Crystal record: Pd2AlSi (P21/c)

This crystal was modelled from PdSn (Pnma) by making a 2 + 2 superlattice of Sn and Al (010) planes, then replacing Sn by Si.

The geometry is from r2SCAN (our DFT code, 500 eV cutoff) under symmetry constraints. Values from the hybrid HSE06 (our DFT code) and PBEsol (our DFT code) follow a separate relaxation.

Computing times, on virtual CPUs of a shared AMD EPYC server
Method | k-points | One run
r2SCAN (our DFT code) | 6×5×5 | 1.8 min on 1 CPU
r2SCAN (VASP) | 6×5×5 | not given
PBEsol (our DFT code) | 6×5×5 | 77 s on 1 CPU
r2SCAN+SOC (our DFT code) | 6×5×5 | 1.7 min on 4 CPUs
HISS+SOC (our DFT code) | 6×5×5 | 6.6 min on 16 CPUs
HSE06 (our DFT code) | 6×5×5 | 68 s on 8 CPUs
One run is the wall time to compute the 16-atom cell from scratch, at fixed geometry with those k-points, plus any analysis of its bands, orbitals and charges, which differs between methods.

HSE06 tends to make a metal's bands too wide and its moments too large, so a GGA is often nearer to measurement. The density of states is a broadened average over interpolated bands, and can be 20% or more from the value at the Fermi level itself.

The crystal is monoclinic (P21/c). Its primitive cell in fractional coordinates:
a, b, c = 5.653, 6.331, 6.721 Å; α, β, γ = 90°, 90.02°, 90°
Pd 0.4924 0.3086 0.8983
Pd 0.4954 0.3051 0.3535
Pd 0.5076 0.6914 0.6017
Pd 0.5046 0.6949 0.1465
Pd 0.0076 0.8086 0.6017
Pd 0.0046 0.8051 0.1465
Pd 0.9924 0.1914 0.8983
Pd 0.9954 0.1949 0.3535
Al 0.3134 0.9153 0.8706
Al 0.6866 0.0847 0.6294
Al 0.1866 0.4153 0.6294
Al 0.8134 0.5847 0.8706
Si 0.3246 0.9469 0.3806
Si 0.6754 0.0531 0.1194
Si 0.1754 0.4469 0.1194
Si 0.8246 0.5531 0.3806

Property | Method and value
Formation energy (eV/atom) | r2SCAN gives −0.684, HSE06 gives −0.829, PBEsol gives −0.739
Volume per atom (Å³) | r2SCAN gives 15.03, HSE06 gives 14.93, PBEsol gives 14.84
Bulk modulus (GPa) | PBEsol gives 157
Density of states within 0.4 eV of E_F (states/eV per atom) | r2SCAN gives 0.22, HSE06 gives 0.18, PBEsol gives 0.24

It has no band gap in r2SCAN. It has none in HISS+SOC or HSE06 either.

At 0 K, PBEsol finds no imaginary vibration at the zone centre.